VMnP2S6 (C2)

This crystal was modelled from VFeP2S6 (C2; itself made from VPS3 by substitution) by replacing Fe by Mn.

How was it computed?
The geometry is from rVV10 (420 eV cutoff) under symmetry constraints. Single-point runs followed with the hybrid r2SCANh.

Computing times, on virtual CPUs of a shared Intel Xeon (Granite Rapids) server
Method | k-points | One run
rVV10 | 6×6×4 | 72 s on 4 CPUs
r2SCAN+rVV10 | 6×6×4 | 5.8 min on 1 CPU
r2SCANh | 3×3×3 | 6.2 min on 2 CPUs
One run is the wall time to compute the 10-atom cell from scratch, at fixed geometry with those k-points, plus any analysis of its bands, orbitals and charges, which differs between methods.

The r2SCANh k-mesh misses a band edge, which was reached by a step of 0.09 eV along the rVV10 bands. The formation energy's elemental references include antiferromagnetic fcc Mn, orthorhombic P and the S8 molecule. Bulk VMnP2S6 was computed with one antiparallel order, which can lower its symmetry. At its relaxed geometry under rVV10, the parallel order ends about 210 meV per magnetic atom higher, and no other order was tried. The geometry comes from the rVV10 functional, which tends to make lattice constants too large, by up to about 3%.

What does the calculation predict?
Method | Band gap (eV) | Formation energy (eV/atom) | Spin moment per atom (μB) | Volume per atom (Å³)
rVV10 | 0.90 | −0.570 | 0.20 | 19.97
r2SCANh | 2.33 | n/a | 0.20 | n/a

In rVV10 the valence edge is mainly V d; the conduction edge is mainly V d and S p.

Where are the atoms?
The crystal is monoclinic (C2). Its primitive cell in JSON:
{"lattice_angstrom": [[3.0738, 5.1448, -0.0089], [-5.9926, 0.08, -0.0089], [0.9575, -1.7139, 6.4316]], "species": ["P", "P", "S", "S", "S", "S", "S", "S", "V", "Mn"], "fractional": [[0.9425, 0.9424, 0.8275], [0.0576, 0.0575, 0.1725], [0.2571, 0.2476, 0.7508], [0.7524, 0.7429, 0.2492], [0.9076, 0.5778, 0.7492], [0.5873, 0.926, 0.7486], [0.074, 0.4127, 0.2514], [0.4222, 0.0924, 0.2508], [0.6676, 0.3324, 0.0], [0.3318, 0.6682, 0.0]]}